Relaxed structures: ScZrV2Sb2

In ScZrV2Sb2, every Sb atom was replaced by P, As or Bi. Each began in the structure of ScZrV2Sb2, and the atoms and the lattice relaxed within its symmetry.

ScZrV2Sb2 (I4mm), relaxed in PBEsol (our DFT code):
{"group": "I4mm", "cell": {"a": 3.936, "c": 14.627}, "sites": [["Sb", "2a", 0, 0, 0.1996], ["Sb", "2a", 0, 0, 0.4593], ["Sc", "2a", 0, 0, 0.0002], ["V", "4b", 0, 0.5, 0.3296], ["Zr", "2a", 0, 0, 0.6614]]}

ScZrV2Sb2 (I4mm), relaxed in rev-vdW-DF2 (VASP):
{"group": "I4mm", "cell": {"a": 3.971, "c": 14.7}, "sites": [["Sb", "2a", 0, 0, 0.1987], ["Sb", "2a", 0, 0, 0.4601], ["Sc", "2a", 0, 0, 0.9995], ["V", "4b", 0, 0.5, 0.3295], ["Zr", "2a", 0, 0, 0.6623]]}

ScZrV2Sb2 (I4mm), relaxed in r2SCAN+SOC (our DFT code):
{"group": "I4mm", "cell": {"a": 3.978, "c": 14.733}, "sites": [["Sb", "2a", 0, 0, 0.1992], ["Sb", "2a", 0, 0, 0.4597], ["Sc", "2a", 0, 0, 0.9996], ["V", "4b", 0, 0.5, 0.3294], ["Zr", "2a", 0, 0, 0.6624]]}

ScZrV2Sb2 (I4mm), relaxed in SCAN+rVV10 (VASP):
{"group": "I4mm", "cell": {"a": 3.929, "c": 14.814}, "sites": [["Sb", "2a", 0, 0, 0.2002], ["Sb", "2a", 0, 0, 0.4586], ["Sc", "2a", 0, 0, 0.0025], ["V", "4b", 0, 0.5, 0.3298], ["Zr", "2a", 0, 0, 0.6587]]}

ScZrV2Sb2 (I4mm), relaxed in HSE06 (our DFT code):
{"group": "I4mm", "cell": {"a": 3.945, "c": 14.734}, "sites": [["Sb", "2a", 0, 0, 0.1995], ["Sb", "2a", 0, 0, 0.4593], ["Sc", "2a", 0, 0, 0.0012], ["V", "4b", 0, 0.5, 0.3294], ["Zr", "2a", 0, 0, 0.6609]]}

ScZrV2Sb2 (I4mm), relaxed in HSE12s (our DFT code):
{"group": "I4mm", "cell": {"a": 3.924, "c": 14.856}, "sites": [["Sb", "2a", 0, 0, 0.2005], ["Sb", "2a", 0, 0, 0.4587], ["Sc", "2a", 0, 0, 0.0036], ["V", "4b", 0, 0.5, 0.3295], ["Zr", "2a", 0, 0, 0.6579]]}

ScZrV2Sb2 (I4mm), relaxed in LDA (CP2K):
{"group": "I4mm", "cell": {"a": 3.901, "c": 14.546}, "sites": [["Sb", "2a", 0, 0, 0.1991], ["Sb", "2a", 0, 0, 0.4598], ["Sc", "2a", 0, 0, 0.0005], ["V", "4b", 0, 0.5, 0.3297], ["Zr", "2a", 0, 0, 0.6608]]}

ScZrV2P2 (I4mm), relaxed in PBEsol (our DFT code):
{"group": "I4mm", "cell": {"a": 3.609, "c": 13.762}, "sites": [["P", "2a", 0, 0, 0.2033], ["P", "2a", 0, 0, 0.4552], ["Sc", "2a", 0, 0, 0.0052], ["V", "4b", 0, 0.5, 0.3301], ["Zr", "2a", 0, 0, 0.6557]]}

ScZrV2P2 (I4mm), relaxed in r2SCAN+SOC (our DFT code):
{"group": "I4mm", "cell": {"a": 3.641, "c": 13.883}, "sites": [["P", "2a", 0, 0, 0.2032], ["P", "2a", 0, 0, 0.4553], ["Sc", "2a", 0, 0, 0.0052], ["V", "4b", 0, 0.5, 0.33], ["Zr", "2a", 0, 0, 0.6561]]}

ScZrV2P2 (I4mm), relaxed in HSE12s (our DFT code):
{"group": "I4mm", "cell": {"a": 3.61, "c": 13.869}, "sites": [["P", "2a", 0, 0, 0.2035], ["P", "2a", 0, 0, 0.455], ["Sc", "2a", 0, 0, 0.0063], ["V", "4b", 0, 0.5, 0.3299], ["Zr", "2a", 0, 0, 0.6552]]}

ScZrV2As2 (I4mm), relaxed in PBEsol (our DFT code):
{"group": "I4mm", "cell": {"a": 3.703, "c": 14.09}, "sites": [["As", "2a", 0, 0, 0.2015], ["As", "2a", 0, 0, 0.4571], ["Sc", "2a", 0, 0, 0.0044], ["V", "4b", 0, 0.5, 0.3299], ["Zr", "2a", 0, 0, 0.6569]]}

ScZrV2As2 (I4mm), relaxed in r2SCAN+SOC (our DFT code):
{"group": "I4mm", "cell": {"a": 3.736, "c": 14.215}, "sites": [["As", "2a", 0, 0, 0.2013], ["As", "2a", 0, 0, 0.4573], ["Sc", "2a", 0, 0, 0.0044], ["V", "4b", 0, 0.5, 0.3298], ["Zr", "2a", 0, 0, 0.6571]]}

ScZrV2As2 (I4mm), relaxed in HSE12s (our DFT code):
{"group": "I4mm", "cell": {"a": 3.703, "c": 14.218}, "sites": [["As", "2a", 0, 0, 0.2017], ["As", "2a", 0, 0, 0.4571], ["Sc", "2a", 0, 0, 0.0058], ["V", "4b", 0, 0.5, 0.3296], ["Zr", "2a", 0, 0, 0.6558]]}

ScZrV2Bi2 (I4mm), relaxed in PBEsol (our DFT code) (doubtful: two programs disagree under PBEsol):
{"group": "I4mm", "cell": {"a": 4.081, "c": 14.537}, "sites": [["Bi", "2a", 0, 0, 0.1948], ["Bi", "2a", 0, 0, 0.4634], ["Sc", "2a", 0, 0, 0.9905], ["V", "4b", 0, 0.5, 0.329], ["Zr", "2a", 0, 0, 0.6731]]}

ScZrV2Bi2 (I4mm), relaxed in rev-vdW-DF2 (VASP):
{"group": "I4mm", "cell": {"a": 4.138, "c": 14.529}, "sites": [["Bi", "2a", 0, 0, 0.1925], ["Bi", "2a", 0, 0, 0.4653], ["Sc", "2a", 0, 0, 0.9868], ["V", "4b", 0, 0.5, 0.3288], ["Zr", "2a", 0, 0, 0.6774]]}

ScZrV2Bi2 (I4mm), relaxed in r2SCAN+SOC (our DFT code):
{"group": "I4mm", "cell": {"a": 4.131, "c": 14.588}, "sites": [["Bi", "2a", 0, 0, 0.1931], ["Bi", "2a", 0, 0, 0.4646], ["Sc", "2a", 0, 0, 0.9879], ["V", "4b", 0, 0.5, 0.3287], ["Zr", "2a", 0, 0, 0.6766]]}

ScZrV2Bi2 (I4mm), relaxed in SCAN+rVV10 (VASP):
{"group": "I4mm", "cell": {"a": 4.051, "c": 14.78}, "sites": [["Bi", "2a", 0, 0, 0.1965], ["Bi", "2a", 0, 0, 0.4621], ["Sc", "2a", 0, 0, 0.9964], ["V", "4b", 0, 0.5, 0.3287], ["Zr", "2a", 0, 0, 0.6672]]}

ScZrV2Bi2 (I4mm), relaxed in HSE06 (our DFT code):
{"group": "I4mm", "cell": {"a": 4.07, "c": 14.742}, "sites": [["Bi", "2a", 0, 0, 0.1955], ["Bi", "2a", 0, 0, 0.463], ["Sc", "2a", 0, 0, 0.9938], ["V", "4b", 0, 0.5, 0.3289], ["Zr", "2a", 0, 0, 0.6697]]}

ScZrV2Bi2 (I4mm), relaxed in HSE12s (our DFT code):
{"group": "I4mm", "cell": {"a": 4.063, "c": 14.761}, "sites": [["Bi", "2a", 0, 0, 0.1956], ["Bi", "2a", 0, 0, 0.4631], ["Sc", "2a", 0, 0, 0.9941], ["V", "4b", 0, 0.5, 0.3288], ["Zr", "2a", 0, 0, 0.6692]]}

ScZrV2Bi2 (I4mm), relaxed in LDA (CP2K):
{"group": "I4mm", "cell": {"a": 4.038, "c": 14.477}, "sites": [["Bi", "2a", 0, 0, 0.1944], ["Bi", "2a", 0, 0, 0.4638], ["Sc", "2a", 0, 0, 0.9916], ["V", "4b", 0, 0.5, 0.3292], ["Zr", "2a", 0, 0, 0.6716]]}

ScZrV2Bi2 (I4mm), held on the lattice of ScZrV2Sb2, relaxed in r2SCAN (our DFT code):
{"group": "I4mm", "cell": {"a": 3.979, "c": 14.728}, "sites": [["Bi", "2a", 0, 0, 0.1963], ["Bi", "2a", 0, 0, 0.4625], ["Sc", "2a", 0, 0, 0.9975], ["V", "4b", 0, 0.5, 0.3293], ["Zr", "2a", 0, 0, 0.6649]]}

ScZrV2Bi2 (I4mm), held on the lattice of ScZrV2Sb2, relaxed in PBEsol (our DFT code):
{"group": "I4mm", "cell": {"a": 3.936, "c": 14.627}, "sites": [["Bi", "2a", 0, 0, 0.1969], ["Bi", "2a", 0, 0, 0.462], ["Sc", "2a", 0, 0, 0.9985], ["V", "4b", 0, 0.5, 0.3295], ["Zr", "2a", 0, 0, 0.6634]]}

ScZrV2Bi2 (I4mm), held on the lattice of ScZrV2Sb2, relaxed in r2SCAN+SOC (our DFT code):
{"group": "I4mm", "cell": {"a": 3.978, "c": 14.733}, "sites": [["Bi", "2a", 0, 0, 0.1961], ["Bi", "2a", 0, 0, 0.4626], ["Sc", "2a", 0, 0, 0.9976], ["V", "4b", 0, 0.5, 0.3292], ["Zr", "2a", 0, 0, 0.665]]}

ScZrV2Bi2 (I4mm), held on the lattice of ScZrV2Sb2, relaxed in HSE12s (our DFT code):
{"group": "I4mm", "cell": {"a": 3.925, "c": 14.856}, "sites": [["Bi", "2a", 0, 0, 0.1984], ["Bi", "2a", 0, 0, 0.4609], ["Sc", "2a", 0, 0, 0.0025], ["V", "4b", 0, 0.5, 0.3294], ["Zr", "2a", 0, 0, 0.6589]]}
